Relaxed structures: SnSi3O8

The amount of N in SnSi3O8 was varied, by putting it in place of one O atom (site 4 of 4) in cells of 24 and 12 atoms. In each cell the atoms and the lattice relaxed.

N substituting for O (site 4 of 4) in SnSi3O8 (P2/m), 6.25% N, spin-polarized, relaxed in PBE (VASP):
24
Lattice="4.3547 2.8416 0.0146 -4.3547 2.8416 -0.0146 0.0289 2.8416 8.9012" pbc="T T T"
Si -0.002 0.004 0.004
Si -0.002 2.838 0.004
O -0.837 1.421 0.806
O -0.828 4.262 0.809
O -3.034 2.848 1.24
O 1.321 2.835 1.255
Si -2.158 4.262 2.04
Si 2.186 4.262 2.065
O -1.366 2.843 2.829
O -1.366 5.682 2.829
O -3.333 4.262 3.433
O 1.022 4.262 3.412
Sn 0.008 2.842 4.434
Sn 0.008 5.683 4.434
N -0.978 4.262 5.499
O 3.388 4.262 5.492
O 1.4 2.846 6.054
O 1.4 5.679 6.054
Si 2.208 4.262 6.84
Si -2.178 4.262 6.867
O -1.303 5.691 7.658
O 3.051 5.676 7.673
O 0.854 4.262 8.084
O 0.857 7.104 8.096

N substituting for O (site 4 of 4) in SnSi3O8 (P2/m), 12.5% N, spin-polarized, relaxed in PBE (VASP):
12
Lattice="0 2.8403 0 4.3577 0 0.0096 -0.0186 0 -8.9693" pbc="T T T"
Si 4.332 0 -8.95
O 3.506 1.42 -8.148
O 1.3 0 -7.713
Si 2.174 1.42 -6.906
O 2.977 0 -6.132
O 1.018 1.42 -5.526
Sn 4.343 0 -4.514
N 3.367 1.42 -3.409
O 1.375 0 -2.867
Si 2.162 1.42 -2.035
O 3.01 0 -1.216
O 0.818 1.42 -0.816
